Trigonal HfZr2WCl12 from first principles

The starting structure is that of ZrVF6 (Fm-3m), with F replaced by Cl and V replaced by equal parts of Hf and W in one ordered arrangement.

Structure relaxed by LDA in our DFT code. Relaxed separately: the machine-learned potential PET-MAD-S 1.6.

Computing times, on virtual CPUs of a shared Intel Xeon (Granite Rapids) server
Method | k-points | One run
LDA (our DFT code) | 5×5×5 | 2.1 min on 1 CPU
r2SCAN (VASP) | 5×5×5 | not given
PET-MAD-S 1.6 | n/a | under 1 s on 1 CPU
One run is the wall time to compute the 16-atom cell from scratch, at fixed geometry with those k-points, plus any analysis of its bands, orbitals and charges, which differs between methods.

A machine-learned potential finds that this structure, once disturbed, distorts and gains at least 30 meV per atom. The density of states is a broadened average over interpolated bands, and can be 20% or more from the value at the Fermi level itself. The orbitals' densities at the program's own Fermi level add up to more than the LDA density of states. Two such values in three are over 10% too low, and some by half.

The crystal is trigonal (R-3m). Its primitive cell in extended XYZ format, in Å:
16
Lattice="3.4241 5.9308 0 -3.4241 5.9308 0 0 -3.9538 11.1487" pbc="T T T"
Cl 0 9.942 1.346
Cl -1.761 6.891 1.346
Cl 0 -2.034 9.802
Cl 1.761 6.891 1.346
Cl -1.761 1.017 9.802
Cl 1.761 1.017 9.802
Cl 0 1.98 6.977
Cl 1.71 4.941 6.977
Cl 0 5.928 4.172
Cl -1.71 4.941 6.977
Cl 1.71 2.967 4.172
Cl -1.71 2.967 4.172
Zr 0 0 8.538
Zr 0 7.908 2.61
Hf 0 3.954 5.574
W 0 0 0

Formation energy (eV/atom): LDA gives −1.542, PET-MAD-S 1.6 gives −1.550
Volume per atom (Å³): LDA gives 28.30, PET-MAD-S 1.6 gives 30.12
Density of states within 0.4 eV of E_F (states/eV per atom): LDA gives 0.43

It has no band gap in LDA, and the states at the Fermi level are mainly W d and Zr d.

At 0 K, PET-MAD-S 1.6 finds it unstable, with imaginary vibration at the zone centre (down to 52i cm⁻¹).